Monoclinic BaHBr2 from first principles

The starting structure is a calculated one from the Open Quantum Materials Database.

Method
The geometry is from r2SCAN (VASP, 520 eV cutoff) under symmetry constraints. Single-point runs followed with G0W0@HSE06 (VASP). Values from PBEsol (VASP) follow a separate relaxation.

Computing times, on virtual CPUs of a shared Intel Xeon server
Method | k-points | One run
r2SCAN (VASP) | 5×5×4 | not given
r2SCAN (GPAW) | 5×5×4 | not given
PBEsol (VASP) | 5×5×4 | not given
rSCAN (Quantum ESPRESSO) | 5×5×4 | 7.3 min on 2 CPUs
HSE06 (Quantum ESPRESSO) | 3×3×2 | 2 min on 6 CPUs
DSH (VASP) | 3×3×2 | not given
G0W0@HSE06 (VASP) | 2×2×2 | not given
evGW@r2SCAN (VASP) | 2×2×2 | not given
One run is the wall time to compute the 8-atom cell from scratch, at fixed geometry with those k-points, plus any analysis of its bands, orbitals and charges, which differs between methods. One run of DSH (VASP) leaves out the run for its permittivity.

The G0W0@HSE06 gap is rough, as its basis and k-mesh aren't fully converged. The formation energy's elemental references include the Br2 molecule.

Structure
data_BaHBr2
_symmetry_space_group_name_H-M 'P2/m'
_symmetry_Int_Tables_number 10
_cell_length_a 5.457
_cell_length_b 5.498
_cell_length_c 7.758
_cell_angle_alpha 90
_cell_angle_beta 90.62
_cell_angle_gamma 90
loop_
_atom_site_label
_atom_site_fract_x
_atom_site_fract_y
_atom_site_fract_z
H1 0.0533 0 0.5303
Br1 0.5032 0 0.2492
Br2 0.0011 0.5 0.753
Ba1 0 0 0
Ba2 0.5 0.5 0.5

Properties
Band gap (eV): r2SCAN gives 5.20, G0W0@HSE06 gives 7.17, PBEsol gives 4.61
Formation energy (eV/atom): r2SCAN gives −1.997, PBEsol gives −1.799
Volume per atom (Å³): r2SCAN gives 29.10, PBEsol gives 27.65
Mean static permittivity: PBEsol gives 8.6
Bulk modulus (GPa): r2SCAN gives 27, PBEsol gives 28
Long-wavelength refractive index: PBEsol gives 1.88

In r2SCAN the gap is nearly direct; the valence edge is mainly Br p; the conduction edge is mainly Ba d and Br s. evGW@r2SCAN tends to overestimate gaps. The self-consistent evGW@r2SCAN in the program VASP gives a band gap of 7.74 eV.

Stability
At 0 K, r2SCAN in the program GPAW finds a vibration that is very soft or unstable, though PBEsol finds no imaginary vibration at the zone centre.